Relaxed structures: Hf5S7Se3

In Hf5S7Se3, every Hf atom was replaced by Ti, Ge, Zr or Sn. Each began in the structure of Hf5S7Se3, and the atoms and the lattice relaxed within its symmetry.

Ti5S7Se3 (P3m1), held on the lattice of Hf5S7Se3, relaxed in PBE+D3(BJ):
{"group": "P3m1", "cell": {"a": 3.639, "c": 29.339}, "sites": [["S", "1a", 0, 0, 0.0449], ["S", "1a", 0, 0, 0.2412], ["S", "1a", 0, 0, 0.8488], ["S", "1b", "1/3", "2/3", 0.1512], ["S", "1b", "1/3", "2/3", 0.5558], ["S", "1b", "1/3", "2/3", 0.7588], ["S", "1b", "1/3", "2/3", 0.9549], ["Se", "1a", 0, 0, 0.4493], ["Se", "1a", 0, 0, 0.6518], ["Se", "1b", "1/3", "2/3", 0.3468], ["Ti", "1c", "2/3", "1/3", 0.196], ["Ti", "1c", "2/3", "1/3", 0.3979], ["Ti", "1c", "2/3", "1/3", 0.5988], ["Ti", "1c", "2/3", "1/3", 0.8039], ["Ti", "1c", "2/3", "1/3", 0.9999]]}
